Relaxed structures: FePt2Ni

The outermost plane of Fe on both faces of a (100) film of FePt2Ni was replaced by Mn, Co or Ru. The film has 20 atoms in its cell. They relaxed, at the in-plane lattice that an earlier step gave it.

A (100) film of FePt2Ni, about 9 Å thick, spin-polarized, relaxed in PBEsol:
20
Lattice="7.6178 0 0 0 3.7236 0 0 0 20.4472" pbc="T T F"
Pt 5.718 0 6.536
Pt 0.022 1.862 6.507
Fe 3.857 1.862 6.596
Ni 1.856 0 6.654
Pt 3.81 0 8.335
Fe 7.615 0 8.324
Pt 1.917 1.862 8.374
Ni 5.685 1.862 8.362
Ni 1.896 0 10.224
Pt 5.713 0 10.224
Fe 3.803 1.862 10.224
Pt 7.614 1.862 10.224
Pt 3.81 0 12.112
Fe 7.615 0 12.124
Pt 1.917 1.862 12.073
Ni 5.685 1.862 12.085
Ni 1.856 0 13.793
Pt 5.718 0 13.911
Pt 0.022 1.862 13.941
Fe 3.857 1.862 13.851

A (100) film of FePt2Ni, about 9 Å thick, spin-polarized, relaxed in r2SCAN:
20
Lattice="7.6178 0 0 0 3.7236 0 0 0 20.4472" pbc="T T F"
Pt 0.035 1.862 6.418
Pt 5.7 0 6.453
Fe 3.885 1.862 6.534
Ni 1.855 0 6.594
Pt 3.812 0 8.302
Fe 7.598 0 8.282
Pt 1.9 1.862 8.342
Ni 5.701 1.862 8.325
Ni 1.919 0 10.224
Pt 5.697 0 10.224
Fe 3.784 1.862 10.224
Pt 7.615 1.862 10.224
Pt 3.812 0 12.145
Pt 1.9 1.862 12.105
Ni 5.701 1.862 12.122
Fe 7.598 0 12.165
Ni 1.855 0 13.853
Fe 3.885 1.862 13.914
Pt 5.7 0 13.994
Pt 0.035 1.862 14.029

A (100) film of FePt2Ni, about 9 Å thick, with Mn for the outermost Fe, spin-polarized, relaxed in PBEsol:
20
Lattice="7.6178 0 0 0 3.7236 0 0 0 20.4348" pbc="T T F"
Pt 5.756 0 6.537
Pt 0.033 1.862 6.499
Mn 3.839 1.862 6.467
Ni 1.805 0 6.666
Pt 3.813 0 8.322
Fe 7.616 0 8.333
Pt 1.914 1.862 8.385
Ni 5.703 1.862 8.367
Ni 1.903 0 10.217
Pt 5.705 0 10.217
Fe 3.812 1.862 10.217
Pt 7.609 1.862 10.217
Pt 1.914 1.862 12.05
Pt 3.813 0 12.112
Fe 7.616 0 12.102
Ni 5.703 1.862 12.068
Ni 1.805 0 13.769
Pt 5.756 0 13.898
Pt 0.033 1.862 13.936
Mn 3.839 1.862 13.968

A (100) film of FePt2Ni, about 9 Å thick, with Mn for the outermost Fe, spin-polarized, relaxed in r2SCAN:
20
Lattice="7.6178 0 0 0 3.7236 0 0 0 20.4348" pbc="T T F"
Pt 0.06 1.862 6.398
Mn 3.826 1.862 6.37
Pt 5.763 0 6.46
Ni 1.8 0 6.619
Pt 3.819 0 8.27
Fe 7.603 0 8.295
Ni 5.719 1.862 8.335
Pt 1.899 1.862 8.364
Ni 1.921 0 10.217
Pt 5.683 0 10.217
Fe 3.797 1.862 10.217
Pt 7.608 1.862 10.217
Fe 7.603 0 12.14
Pt 1.899 1.862 12.071
Ni 5.719 1.862 12.1
Pt 3.819 0 12.165
Ni 1.8 0 13.815
Pt 5.763 0 13.975
Pt 0.06 1.862 14.037
Mn 3.826 1.862 14.064

A (100) film of FePt2Ni, about 9 Å thick, with Co for the outermost Fe, spin-polarized, relaxed in PBEsol:
20
Lattice="7.6178 0 0 0 3.7236 0 0 0 20.4348" pbc="T T F"
Pt 5.697 0 6.546
Pt 0.006 1.862 6.506
Ni 1.878 0 6.646
Co 3.868 1.862 6.637
Fe 7.613 0 8.299
Pt 3.804 0 8.355
Pt 1.913 1.862 8.359
Ni 5.69 1.862 8.365
Ni 1.894 0 10.217
Pt 5.727 0 10.217
Pt 0.006 1.862 10.217
Fe 3.805 1.862 10.217
Pt 3.804 0 12.08
Fe 7.613 0 12.136
Pt 1.913 1.862 12.075
Ni 5.69 1.862 12.07
Ni 1.878 0 13.789
Co 3.868 1.862 13.797
Pt 5.697 0 13.889
Pt 0.006 1.862 13.929

A (100) film of FePt2Ni, about 9 Å thick, with Co for the outermost Fe, spin-polarized, relaxed in r2SCAN:
20
Lattice="7.6178 0 0 0 3.7236 0 0 0 20.4348" pbc="T T F"
Pt 0.025 1.862 6.413
Pt 5.688 0 6.475
Co 3.834 1.862 6.535
Ni 1.89 0 6.586
Fe 7.6 0 8.25
Pt 3.814 0 8.336
Pt 1.894 1.862 8.333
Ni 5.722 1.862 8.332
Ni 1.908 0 10.217
Pt 5.722 0 10.217
Pt 0.01 1.862 10.217
Fe 3.792 1.862 10.217
Pt 3.814 0 12.099
Pt 1.894 1.862 12.102
Ni 5.722 1.862 12.103
Fe 7.6 0 12.185
Ni 1.89 0 13.848
Co 3.834 1.862 13.9
Pt 5.688 0 13.96
Pt 0.025 1.862 14.021

A (100) film of FePt2Ni, about 9 Å thick, with Ru for the outermost Fe, spin-polarized, relaxed in PBEsol:
20
Lattice="7.6178 0 0 0 3.7236 0 0 0 20.4348" pbc="T T F"
Pt 5.706 0 6.522
Pt 0.014 1.862 6.494
Ru 3.809 1.862 6.54
Ni 1.924 0 6.613
Fe 7.616 0 8.288
Pt 3.807 0 8.385
Pt 1.9 1.862 8.371
Ni 5.692 1.862 8.354
Ni 1.881 0 10.217
Pt 5.736 0 10.217
Pt 0.002 1.862 10.217
Fe 3.813 1.862 10.217
Pt 3.807 0 12.05
Fe 7.616 0 12.147
Pt 1.9 1.862 12.064
Ni 5.692 1.862 12.081
Ni 1.924 0 13.822
Pt 5.706 0 13.913
Pt 0.014 1.862 13.941
Ru 3.809 1.862 13.895

A (100) film of FePt2Ni, about 9 Å thick, with Ru for the outermost Fe, spin-polarized, relaxed in r2SCAN (doubtful):
20
Lattice="7.6178 0 0 0 3.7236 0 0 0 20.4348" pbc="T T F"
Pt 5.734 0 6.431
Pt 0.064 1.862 6.413
Ru 3.716 1.862 6.366
Ni 1.94 0 6.559
Pt 3.831 0 8.298
Fe 7.612 0 8.261
Ni 5.686 1.862 8.281
Pt 1.906 1.862 8.376
Ni 1.895 0 10.217
Pt 5.7 0 10.217
Fe 3.812 1.862 10.217
Pt 7.601 1.862 10.217
Pt 3.831 0 12.137
Pt 1.906 1.862 12.058
Fe 7.612 0 12.174
Ni 5.686 1.862 12.154
Ni 1.94 0 13.876
Pt 5.734 0 14.004
Pt 0.064 1.862 14.022
Ru 3.716 1.862 14.069
